Relaxed structures: Lu2O3

Films of Lu2O3 with (100) faces were cut to different thicknesses. Each has the bulk's composition, and bare surfaces. The in-plane lattice was held at the bulk's, and all atoms relaxed.

Lu2O3 (C2/m), relaxed in r2SCAN+D3(BJ)-ATM:
{"group": "C2/m", "cell": {"a": 13.714, "b": 3.381, "c": 8.397, "beta": 100.34}, "sites": [["Lu", "4i", 0.0323, 0.5, 0.8145], ["Lu", "4i", 0.1352, 0, 0.4865], ["Lu", "4i", 0.1912, 0, 0.1374], ["O", "2a", 0, 0, 0], ["O", "4i", 0.0304, 0, 0.6568], ["O", "4i", 0.1275, 0.5, 0.2808], ["O", "4i", 0.1743, 0.5, 0.9677], ["O", "4i", 0.2078, 0.5, 0.6224]]}

The (100) surface of Lu2O3 (C2/m), 4.5 Å film, relaxed in HSE06:
10
Lattice="3.4002 0 0 0 8.437 0 0 0 16.2863" pbc="T T F"
O 1.7 2.241 6.328
Lu 0 3.546 6.761
O 1.7 7.783 7.079
Lu 0 0.551 7.382
O 1.7 4.714 7.654
O 0 2.482 8.632
Lu 1.7 6.645 8.904
O 0 7.849 9.207
Lu 1.7 3.65 9.525
O 0 4.955 9.958

The (100) surface of Lu2O3 (C2/m), 4.5 Å film, relaxed in PBEsol:
10
Lattice="3.3756 0 0 0 8.3792 0 0 0 16.2863" pbc="T T F"
O 1.688 2.198 6.354
Lu 0 3.509 6.771
O 1.688 7.715 7.077
Lu 0 0.545 7.39
O 1.688 4.682 7.651
O 0 2.464 8.636
Lu 1.688 6.602 8.896
O 0 7.811 9.209
Lu 1.688 3.638 9.515
O 0 4.949 9.933

The (100) surface of Lu2O3 (C2/m), 4.5 Å film, relaxed in r2SCAN:
10
Lattice="3.3858 0 0 0 8.411 0 0 0 16.2863" pbc="T T F"
O 1.693 2.213 6.339
Lu 0 3.527 6.763
O 1.693 7.747 7.076
Lu 0 0.548 7.382
O 1.693 4.699 7.652
O 0 2.474 8.634
Lu 1.693 6.626 8.904
O 0 7.838 9.21
Lu 1.693 3.646 9.523
O 0 4.96 9.947

The (100) surface of Lu2O3 (C2/m), 4.5 Å film, relaxed in r2SCAN+D3(BJ)-ATM:
10
Lattice="3.3807 0 0 0 8.3977 0 0 0 16.2863" pbc="T T F"
O 1.69 2.208 6.34
Lu 0 3.524 6.763
O 1.69 7.73 7.075
Lu 0 0.546 7.379
O 1.69 4.693 7.653
O 0 2.47 8.634
Lu 1.69 6.616 8.907
O 0 7.83 9.212
Lu 1.69 3.638 9.523
O 0 4.955 9.946

The (100) surface of Lu2O3 (C2/m), 11.2 Å film, relaxed in HSE06:
25
Lattice="3.4002 0 0 0 8.437 0 0 0 23.0113" pbc="T T F"
O 1.7 2.121 6.389
Lu 0 3.534 6.872
O 1.7 7.717 6.983
Lu 0 0.532 7.203
O 1.7 4.676 7.59
O 0 2.455 8.709
Lu 1.7 6.521 8.78
O 0 7.88 9.098
Lu 1.7 3.46 9.752
O 0 5.118 9.793
Lu 0 0.36 11.059
O 1.7 1.713 11.084
O 1.7 7.196 11.506
O 1.7 4.242 11.927
Lu 0 5.594 11.953
O 0 0.837 13.218
Lu 1.7 2.494 13.259
O 0 6.511 13.913
Lu 1.7 7.871 14.232
O 0 3.5 14.302
O 1.7 1.278 15.421
Lu 0 5.423 15.808
O 1.7 6.675 16.029
Lu 0 2.421 16.139
O 1.7 3.834 16.623

The (100) surface of Lu2O3 (C2/m), 11.2 Å film, relaxed in PBEsol:
25
Lattice="3.3756 0 0 0 8.3792 0 0 0 23.0113" pbc="T T F"
O 1.688 2.082 6.433
Lu 0 3.49 6.908
O 1.688 7.639 7.007
Lu 0 0.514 7.237
O 1.688 4.632 7.625
O 0 2.419 8.739
Lu 1.688 6.467 8.804
O 0 7.822 9.117
Lu 1.688 3.438 9.767
O 0 5.081 9.8
Lu 0 0.359 11.059
O 1.688 1.702 11.091
O 1.688 7.147 11.506
O 1.688 4.212 11.921
Lu 0 5.555 11.952
O 0 0.832 13.212
Lu 1.688 2.476 13.244
O 0 6.471 13.894
Lu 1.688 7.826 14.208
O 0 3.495 14.273
O 1.688 1.282 15.386
Lu 0 5.4 15.774
O 1.688 6.655 16.004
Lu 0 2.424 16.103
O 1.688 3.832 16.579

The (100) surface of Lu2O3 (C2/m), 11.2 Å film, relaxed in r2SCAN:
25
Lattice="3.3858 0 0 0 8.411 0 0 0 23.0113" pbc="T T F"
O 1.693 2.097 6.402
Lu 0 3.511 6.881
O 1.693 7.675 6.987
Lu 0 0.522 7.212
O 1.693 4.655 7.602
O 0 2.437 8.719
Lu 1.693 6.494 8.788
O 0 7.856 9.104
Lu 1.693 3.45 9.758
O 0 5.103 9.796
Lu 0 0.359 11.055
O 1.693 1.709 11.084
O 1.693 7.174 11.506
O 1.693 4.227 11.927
Lu 0 5.577 11.956
O 0 0.834 13.215
Lu 1.693 2.486 13.253
O 0 6.491 13.907
Lu 1.693 7.853 14.224
O 0 3.5 14.292
O 1.693 1.282 15.409
Lu 0 5.415 15.799
O 1.693 6.673 16.025
Lu 0 2.426 16.13
O 1.693 3.839 16.61

The (100) surface of Lu2O3 (C2/m), 11.2 Å film, relaxed in r2SCAN+D3(BJ)-ATM:
25
Lattice="3.3807 0 0 0 8.3977 0 0 0 23.0113" pbc="T T F"
O 1.69 2.09 6.409
Lu 0 3.503 6.889
O 1.69 7.656 6.993
Lu 0 0.517 7.219
O 1.69 4.645 7.61
O 0 2.427 8.726
Lu 1.69 6.481 8.797
O 0 7.842 9.109
Lu 1.69 3.444 9.762
O 0 5.093 9.799
Lu 0 0.359 11.054
O 1.69 1.707 11.086
O 1.69 7.162 11.506
O 1.69 4.22 11.925
Lu 0 5.568 11.957
O 0 0.834 13.213
Lu 1.69 2.483 13.249
O 0 6.482 13.902
Lu 1.69 7.843 14.215
O 0 3.5 14.285
O 1.69 1.282 15.401
Lu 0 5.409 15.792
O 1.69 6.669 16.018
Lu 0 2.424 16.122
O 1.69 3.837 16.602

The (100) surface of Lu2O3 (C2/m), 17.9 Å film, relaxed in HSE06:
40
Lattice="3.4002 0 0 0 8.437 0 0 0 29.7364" pbc="T T F"
O 1.7 2.108 6.374
Lu 0 3.525 6.857
O 1.7 7.71 6.948
Lu 0 0.526 7.175
O 1.7 4.673 7.551
O 0 2.446 8.699
Lu 1.7 6.515 8.736
O 0 7.873 9.071
Lu 1.7 3.457 9.743
O 0 5.117 9.749
Lu 0 0.402 11.017
O 1.7 1.733 11.075
O 1.7 7.226 11.514
O 1.7 4.252 11.912
Lu 0 5.597 11.9
O 0 0.813 13.183
Lu 1.7 2.527 13.333
O 0 6.488 13.846
Lu 1.7 7.876 14.057
O 0 3.477 14.326
O 1.7 1.237 15.41
Lu 0 5.275 15.679
O 1.7 6.663 15.891
Lu 0 2.186 16.404
O 1.7 3.901 16.554
O 0 0.462 17.824
Lu 1.7 7.554 17.836
O 0 5.924 18.223
O 0 2.981 18.661
Lu 1.7 4.312 18.719
Lu 0 1.257 19.993
O 1.7 8.033 19.988
O 1.7 5.278 20.665
O 1.7 2.267 21.037
Lu 0 6.635 21.001
O 0 0.04 22.185
Lu 1.7 4.187 22.561
O 0 5.441 22.788
Lu 1.7 1.188 22.879
O 0 2.605 23.363

The (100) surface of Lu2O3 (C2/m), 17.9 Å film, relaxed in PBEsol:
40
Lattice="3.3756 0 0 0 8.3792 0 0 0 29.7364" pbc="T T F"
O 1.688 2.076 6.446
Lu 0 3.487 6.922
O 1.688 7.638 7
Lu 0 0.514 7.238
O 1.688 4.635 7.613
O 0 2.415 8.757
Lu 1.688 6.467 8.787
O 0 7.82 9.117
Lu 1.688 3.441 9.786
O 0 5.084 9.78
Lu 0 0.406 11.044
O 1.688 1.729 11.114
O 1.688 7.181 11.538
O 1.688 4.225 11.934
Lu 0 5.562 11.924
O 0 0.807 13.202
Lu 1.688 2.507 13.34
O 0 6.443 13.856
Lu 1.688 7.824 14.062
O 0 3.455 14.328
O 1.688 1.226 15.408
Lu 0 5.236 15.675
O 1.688 6.618 15.88
Lu 0 2.174 16.396
O 1.688 3.874 16.534
O 0 0.456 17.802
Lu 1.688 7.498 17.813
O 0 5.879 18.199
O 0 2.952 18.622
Lu 1.688 4.275 18.692
Lu 0 1.241 19.951
O 1.688 7.976 19.956
O 1.688 5.241 20.619
Lu 0 6.594 20.949
O 1.688 2.266 20.979
O 0 0.046 22.123
Lu 1.688 4.167 22.498
O 0 5.422 22.736
Lu 1.688 1.194 22.814
O 0 2.606 23.29

The (100) surface of Lu2O3 (C2/m), 17.9 Å film, relaxed in r2SCAN:
40
Lattice="3.3858 0 0 0 8.411 0 0 0 29.7364" pbc="T T F"
O 1.693 2.085 6.395
Lu 0 3.502 6.875
O 1.693 7.668 6.959
Lu 0 0.516 7.192
O 1.693 4.652 7.571
O 0 2.427 8.717
Lu 1.693 6.489 8.752
O 0 7.849 9.084
Lu 1.693 3.448 9.757
O 0 5.101 9.758
Lu 0 0.401 11.02
O 1.693 1.73 11.085
O 1.693 7.204 11.516
O 1.693 4.237 11.92
Lu 0 5.581 11.909
O 0 0.808 13.187
Lu 1.693 2.517 13.331
O 0 6.465 13.848
Lu 1.693 7.854 14.06
O 0 3.468 14.325
O 1.693 1.231 15.412
Lu 0 5.256 15.676
O 1.693 6.645 15.888
Lu 0 2.182 16.405
O 1.693 3.891 16.55
O 0 0.462 17.816
Lu 1.693 7.529 17.828
O 0 5.906 18.22
O 0 2.969 18.651
Lu 1.693 4.298 18.717
Lu 0 1.251 19.979
O 1.693 8.009 19.978
O 1.693 5.261 20.652
O 1.693 2.272 21.019
Lu 0 6.621 20.984
O 0 0.048 22.165
Lu 1.693 4.183 22.545
O 0 5.442 22.777
Lu 1.693 1.197 22.861
O 0 2.614 23.342

The (100) surface of Lu2O3 (C2/m), 17.9 Å film, relaxed in r2SCAN+D3(BJ)-ATM:
40
Lattice="3.3807 0 0 0 8.3977 0 0 0 29.7364" pbc="T T F"
O 1.69 2.076 6.412
Lu 0 3.493 6.893
O 1.69 7.648 6.975
Lu 0 0.51 7.208
O 1.69 4.64 7.589
O 0 2.416 8.734
Lu 1.69 6.475 8.771
O 0 7.834 9.098
Lu 1.69 3.439 9.77
O 0 5.089 9.77
Lu 0 0.4 11.028
O 1.69 1.726 11.098
O 1.69 7.19 11.522
O 1.69 4.228 11.927
Lu 0 5.569 11.918
O 0 0.806 13.193
Lu 1.69 2.511 13.334
O 0 6.455 13.851
Lu 1.69 7.842 14.062
O 0 3.464 14.324
O 1.69 1.227 15.413
Lu 0 5.247 15.675
O 1.69 6.635 15.886
Lu 0 2.181 16.402
O 1.69 3.885 16.544
O 0 0.463 17.809
Lu 1.69 7.52 17.819
O 0 5.899 18.215
O 0 2.965 18.639
Lu 1.69 4.292 18.709
Lu 0 1.252 19.966
O 1.69 8 19.967
O 1.69 5.255 20.638
O 1.69 2.276 21.002
Lu 0 6.614 20.966
O 0 0.051 22.147
Lu 1.69 4.181 22.529
Lu 1.69 1.198 22.843
O 0 5.441 22.761
O 0 2.615 23.325
